Relaxed structures: RuFe

In RuFe, every Fe atom was replaced by Co or Ni. Each began in the structure of RuFe, and the atoms and the lattice relaxed within its symmetry.

RuNi (Cmmm), unstable to distortion according to a learned potential, relaxed in PBE (GPAW):
{"group": "Cmmm", "cell": {"a": 2.698, "b": 4.351, "c": 4.341}, "sites": [["Ni", "2c", 0, 0.5, 0.5], ["Ru", "2a", 0, 0, 0]]}
